Relaxed structures: SnSiO4

In SnSiO4, every O atom was replaced by S or Se. Each began in the structure of SnSiO4, and the atoms and the lattice relaxed within its symmetry.

SnSiO4 (F-43m), unstable to distortion according to a learned potential, relaxed in revPBE (SIESTA):
{"group": "F-43m", "cell": {"a": 8.281}, "sites": [["O", "16e", 0.1142, 0.1142, 0.6142], ["Si", "4b", 0, 0, 0.5], ["Sn", "4d", 0.25, 0.25, 0.75]]}

SnSiS4 (F-43m), unstable to distortion according to a learned potential, relaxed in revPBE (SIESTA):
{"group": "F-43m", "cell": {"a": 10.954}, "sites": [["S", "16e", 0.1134, 0.1134, 0.6134], ["Si", "4b", 0, 0, 0.5], ["Sn", "4d", 0.25, 0.25, 0.75]]}

SnSiSe4 (F-43m), unstable to distortion according to a learned potential, relaxed in r2SCAN (VASP):
{"group": "F-43m", "cell": {"a": 11.267}, "sites": [["Se", "16e", 0.1158, 0.1158, 0.6158], ["Si", "4b", 0, 0, 0.5], ["Sn", "4d", 0.25, 0.25, 0.75]]}

SnSiSe4 (F-43m), unstable to distortion according to a learned potential, relaxed in revPBE (SIESTA):
{"group": "F-43m", "cell": {"a": 11.826}, "sites": [["Se", "16e", 0.1123, 0.1123, 0.6123], ["Si", "4b", 0, 0, 0.5], ["Sn", "4d", 0.25, 0.25, 0.75]]}
